Relaxed structures: CuIn2PS2

Films of CuIn2PS2 with (100) faces were cut to different thicknesses. Each has the bulk's composition, and bare surfaces. Indices refer to the conventional cell of the ordered crystal (I-4m2). The in-plane lattice was held at the bulk's, and all atoms relaxed.

The (100) surface of CuIn2PS2 (I-4m2), 8.0 Å film, relaxed in PBEsol (GPAW):
24
Lattice="4.0148 0 0 0 16.5907 0 0 0 19.0247" pbc="T T F"
P 0 3.821 6.063
S 0 9.442 6.308
S 0 15.644 6.487
Cu 2.007 8.691 6.892
In 2.007 2.675 6.992
In 2.007 14.547 7.389
In 0 5.372 8.075
In 0 10.931 8.193
S 2.007 6.901 8.308
P 2.007 12.427 8.665
Cu 0 16.368 8.73
S 2.007 1.021 8.816
S 0 9.316 10.209
Cu 2.007 8.073 10.295
P 0 4.132 10.36
S 0 15.196 10.717
In 2.007 2.635 10.831
In 2.007 13.667 10.95
In 0 6.251 11.636
In 0 10.971 12.033
Cu 0 0.396 12.133
S 2.007 7.349 12.538
S 2.007 1.147 12.717
P 2.007 12.116 12.962
